Relaxed structures: PtCuAl4

One point defect at a time was put into PtCuAl4: Al vacancy (10-fold site); C interstitial. The perfect cell has 24 atoms. Its lattice was held, and the atoms relaxed.

PtCuAl4 (R-3m), relaxed in r2SCAN:
{"group": "R-3m", "cell": {"a": 4.112, "c": 20.253}, "sites": [["Al", "6c", 0, 0, 0.1269], ["Al", "6c", 0, 0, 0.3775], ["Cu", "3b", 0, 0, 0.5], ["Pt", "3a", 0, 0, 0]]}

A neutral Al vacancy (10-fold site) in PtCuAl4 (R-3m), 24-atom cell, relaxed in r2SCAN:
{"group": "R3m", "cell": {"a": 8.224, "c": 20.253}, "sites": [["Al", "3a", 0, 0, 0.1281], ["Al", "3a", 0, 0, 0.3766], ["Al", "3a", 0, 0, 0.6214], ["Al", "9b", 0.0008, 0.5004, 0.1262], ["Al", "9b", 0.006, 0.503, 0.3772], ["Al", "9b", 0.007, 0.5035, 0.623], ["Al", "9b", 0.168, 0.3361, 0.2068], ["Cu", "3a", 0, 0, 0.4987], ["Cu", "9b", 0.1684, 0.3367, 0.8331], ["Pt", "3a", 0, 0, 0.0062], ["Pt", "9b", 0.1668, 0.3336, 0.3323]]}

A neutral Al vacancy (10-fold site) in PtCuAl4 (R-3m), 24-atom cell, relaxed in PBEsol:
{"group": "R3m", "cell": {"a": 8.215, "c": 20.214}, "sites": [["Al", "3a", 0, 0, 0.3786], ["Al", "3a", 0, 0, 0.6235], ["Al", "3a", 0, 0, 0.8716], ["Al", "9b", 0.0007, 0.5004, 0.8734], ["Al", "9b", 0.0024, 0.5012, 0.1267], ["Al", "9b", 0.1695, 0.3389, 0.956], ["Al", "9b", 0.1707, 0.3414, 0.7107], ["Cu", "3a", 0, 0, 0.5013], ["Cu", "9b", 0.0024, 0.5012, 0.5002], ["Pt", "3a", 0, 0, 0.9938], ["Pt", "9b", 0.0001, 0.5, 0.0011]]}

A neutral C interstitial in PtCuAl4 (R-3m), 24-atom cell, relaxed in r2SCAN:
25
Lattice="-4.1119 7.122 0 -8.2238 0 0 4.1119 -2.374 6.7509" pbc="T T T"
Al -8.224 2.414 0.84
Al -4.173 2.414 0.84
Al -6.199 5.93 0.866
Al -10.311 6.046 0.905
Al -2.087 3.351 2.448
Al -4.172 0.066 2.489
Al -0.002 0.066 2.489
Al -6.199 3.575 2.47
C -6.199 -0.178 2.777
Cu -2.087 -1.151 3.317
Cu -4.128 2.4 3.342
Cu -0.045 2.4 3.342
Cu -2.087 5.348 3.763
Al -2.087 1.167 4.169
Al -6.199 1.297 4.166
Al -8.027 4.647 4.209
Al -4.37 4.647 4.209
Al -2.087 -1.138 5.837
Al -4.145 2.371 5.846
Al -0.028 2.371 5.846
Al 2.025 -1.112 6.103
Pt -2.087 1.219 6.699
Pt -6.199 1.256 6.733
Pt -4.13 4.762 6.695
Pt -0.044 4.762 6.695

A neutral C interstitial in PtCuAl4 (R-3m), 24-atom cell, relaxed in PBEsol:
25
Lattice="-4.1075 7.1144 0 -8.215 0 0 4.1075 -2.3715 6.7381" pbc="T T T"
Al -8.222 2.397 0.847
Al -4.163 2.397 0.847
Al -6.192 5.916 0.864
Al -10.3 6.025 0.905
Al -4.155 0.053 2.494
Al -0.015 0.053 2.494
Al -2.085 3.369 2.472
Al -6.192 3.567 2.482
C -6.192 -0.087 2.72
Cu -2.085 -1.16 3.32
Cu -4.123 2.385 3.346
Cu -0.046 2.385 3.346
Cu -2.085 5.42 3.676
Al -2.085 1.164 4.169
Al -6.192 1.302 4.179
Al -8.065 4.648 4.195
Al -4.319 4.648 4.195
Al -2.085 -1.153 5.83
Al -4.134 2.364 5.843
Al -0.035 2.364 5.843
Al 2.023 -1.126 6.037
Pt -6.192 1.244 6.73
Pt -2.085 1.201 6.7
Pt -4.123 4.749 6.687
Pt -0.047 4.749 6.687
